Crystal record: CaMgIn4O8 (Pm)

CaMgIn4O8 was modelled from CaAl2O4 (P21/m) by replacing Al by In, then replacing 50% of the Ca by Mg in an ordered pattern.

How was it computed?
r2SCAN: meta-GGA DFT (our DFT code), gave the structure
HSE06: hybrid DFT (our DFT code), at the r2SCAN geometry
PBEsol: plane-wave DFT (our DFT code), relaxed for itself

Computing times, on virtual CPUs of a shared AMD EPYC server
Method | k-points | One run
r2SCAN (our DFT code) | 4×6×4 | 97 s on 1 CPU
PBEsol (our DFT code) | 4×6×4 | 60 s on 1 CPU
r2SCAN+D4 (our DFT code) | 4×6×4 | 1.8 min on 2 CPUs
DD-PBE0 (VASP) | 2×3×2 | not given
HSE06 (our DFT code) | 3×4×3 | 72 s on 2 CPUs
One run is the wall time to compute the 14-atom cell from scratch, at fixed geometry with those k-points, plus any analysis of its bands, orbitals and charges, which differs between methods. One run of DD-PBE0 (VASP) leaves out the run for its permittivity. Semilocal runs correct the energies, forces and stresses of HSE06 (our DFT code) for a coarse k-mesh, and a single run's time leaves them out.

The HSE06 k-mesh is coarse, which can put its gap about 0.05 eV off.

Where are the atoms?
The crystal is monoclinic (Pm). Its primitive cell in extended XYZ format, in Å:
14
Lattice="6.3978 0 0.6433 0 4.2388 0 -0.7775 0 7.0897" pbc="T T T"
O 0.286 3.179 4.769
O 5.329 1.06 2.806
O 0.767 3.179 0.719
O 4.793 1.06 6.877
O 3.273 3.179 4.905
O 2.183 1.06 2.797
O 3.978 3.179 0.828
O 1.614 1.06 6.882
In 1.681 3.179 6.372
In 3.902 1.06 1.33
In 5.009 3.179 6.688
In 0.695 1.06 1.167
Mg 1.75 3.179 3.457
Ca 4.083 1.06 4.535

What does the calculation predict?
Property | r2SCAN | HSE06 | PBEsol
Band gap (eV) | 2.22 | 3.12 | 1.61
Formation energy (eV/atom) | −2.040 | n/a | −1.853
Volume per atom (Å³) | 13.88 | n/a | 13.80
Mean static permittivity | 14.1 | n/a | 15.3
Bulk modulus (GPa) | n/a | n/a | 78
Harmonic-mean electron mass (m_e) | 0.294 | 0.298 | 0.273

In r2SCAN the gap is indirect; the valence edge is mainly O p. The machine-learned potential SevenNet-0+D3(BJ) disagrees on the bulk modulus, giving 100 GPa. The hybrid DD-PBE0 in the program VASP disagrees on the band gap, giving 3.95 eV.

What is known of its stability?
At 0 K, r2SCAN finds no imaginary vibration at the zone centre.